Relaxed structures: Ge2SeTe

Sheets with different numbers of (001) layers were taken from layered Ge2SeTe, stacked as in the bulk. Indices refer to the conventional cell of the ordered crystal (Pmc21). Each sheet stands free in vacuum, and its atoms and in-plane lattice relaxed.

Ge2SeTe (Pmc21), relaxed in r2SCAN+rVV10 (VASP):
{"group": "Pmc2_1", "cell": {"a": 3.985, "b": 4.59, "c": 11.445}, "sites": [["Ge", "2a", 0, 0.1232, 0.6248], ["Ge", "2b", 0.5, 0.3223, 0.3666], ["Se", "2b", 0.5, 0.2376, 0.1486], ["Te", "2a", 0, 0.2672, 0.86]]}

Ge2SeTe (Pmc21), relaxed in rev-vdW-DF2 (VASP):
{"group": "Pmc2_1", "cell": {"a": 4.082, "b": 4.396, "c": 11.646}, "sites": [["Ge", "2a", 0, 0.097, 0.6281], ["Ge", "2b", 0.5, 0.3433, 0.3618], ["Se", "2b", 0.5, 0.2876, 0.1434], ["Te", "2a", 0, 0.221, 0.8666]]}

A sheet of Ge2SeTe (Pmc21), 1 layer, relaxed in r2SCAN+rVV10 (VASP):
4
Lattice="4.4524 0 0 0 4.0214 0 0 0 15.7761" pbc="T T F"
Te 3.492 0 6.458
Ge 1.592 2.011 6.69
Ge 4.005 0 9.146
Se 1.243 2.011 9.165

A sheet of Ge2SeTe (Pmc21), 2 layers, relaxed in r2SCAN+rVV10 (VASP) (doubtful: the cells may differ in a second way, such as a distortion that only some of them made, so their differences needn't come from the stated change):
8
Lattice="4.3438 0 0 0 4.0381 0 0 0 21.6044" pbc="T T F"
Te 4.252 0 6.285
Ge 2.353 2.019 6.602
Ge 0.338 0 9.022
Se 2.052 2.019 9.114
Te 0.091 0 12.384
Ge 2.011 2.019 12.607
Ge 3.982 0 15.101
Se 2.296 2.019 15.117

A sheet of Ge2SeTe (Pmc21), 2 layers, relaxed in rev-vdW-DF2 (VASP) (doubtful: the cells may differ in a second way, such as a distortion that only some of them made, so their differences needn't come from the stated change):
8
Lattice="4.2766 0 0 0 4.0883 0 0 0 21.6044" pbc="T T F"
Te 4.226 0 6.267
Ge 2.291 2.044 6.64
Ge 0.283 0 9.057
Se 2.055 2.044 9.2
Te 0.055 0 12.314
Ge 2.02 2.044 12.56
Ge 3.951 0 15.073
Se 2.226 2.044 15.121

A sheet of Ge2SeTe (Pmc21), 3 layers, relaxed in r2SCAN+rVV10 (VASP) (doubtful: the cells may differ in a second way, such as a distortion that only some of them made, so their differences needn't come from the stated change):
12
Lattice="4.3149 0 0 0 4.0415 0 0 0 27.4327" pbc="T T F"
Te 4.002 0 6.194
Ge 2.109 2.021 6.521
Ge 0.101 0 8.942
Se 1.817 2.021 9.041
Te 4.13 0 12.233
Ge 1.746 2.021 12.502
Ge 3.72 0 14.994
Se 2.01 2.021 15.055
Te 3.905 0 18.293
Ge 1.986 2.021 18.506
Ge 0.032 0 21.014
Se 1.714 2.021 21.022

A sheet of Ge2SeTe (Pmc21), 3 layers, relaxed in rev-vdW-DF2 (VASP) (doubtful: the cells may differ in a second way, such as a distortion that only some of them made, so their differences needn't come from the stated change):
12
Lattice="4.2611 0 0 0 4.0909 0 0 0 27.4327" pbc="T T F"
Te 3.986 0 6.201
Ge 2.056 2.045 6.57
Ge 0.063 0 9.002
Se 1.836 2.045 9.14
Te 4.013 0 12.198
Ge 1.737 2.045 12.476
Ge 3.679 0 15.016
Se 1.913 2.045 15.099
Te 3.916 0 18.21
Ge 1.955 2.045 18.43
Ge 0.031 0 20.975
Se 1.75 2.045 21.001

A sheet of Ge2SeTe (Pmc21), 4 layers, relaxed in r2SCAN+rVV10 (VASP) (doubtful: the cells may differ in a second way, such as a distortion that only some of them made, so their differences needn't come from the stated change):
16
Lattice="4.3038 0 0 0 4.0428 0 0 0 33.261" pbc="T T F"
Te 4.22 0 6.102
Ge 2.325 2.021 6.429
Ge 0.329 0 8.852
Se 2.045 2.021 8.951
Te 0.008 0 12.14
Ge 1.934 2.021 12.41
Ge 3.903 0 14.909
Se 2.19 2.021 14.973
Te 4.226 0 18.151
Ge 2.297 2.021 18.411
Ge 0.329 0 20.92
Se 2.037 2.021 20.971
Te 0.152 0 24.207
Ge 2.072 2.021 24.421
Ge 4.022 0 26.931
Se 2.339 2.021 26.938

A sheet of Ge2SeTe (Pmc21), 4 layers, relaxed in rev-vdW-DF2 (VASP) (doubtful: the cells may differ in a second way, such as a distortion that only some of them made, so their differences needn't come from the stated change):
16
Lattice="4.2535 0 0 0 4.0907 0 0 0 33.261" pbc="T T F"
Te 4.213 0 6.136
Ge 2.285 2.045 6.51
Ge 0.281 0 8.937
Se 2.059 2.045 9.079
Te 4.23 0 12.13
Ge 1.954 2.045 12.405
Ge 3.897 0 14.954
Se 2.13 2.045 15.039
Te 4.218 0 18.092
Ge 2.235 2.045 18.348
Ge 0.294 0 20.912
Se 2.055 2.045 20.982
Te 0.109 0 24.103
Ge 2.071 2.045 24.325
Ge 3.985 0 26.867
Se 2.266 2.045 26.896
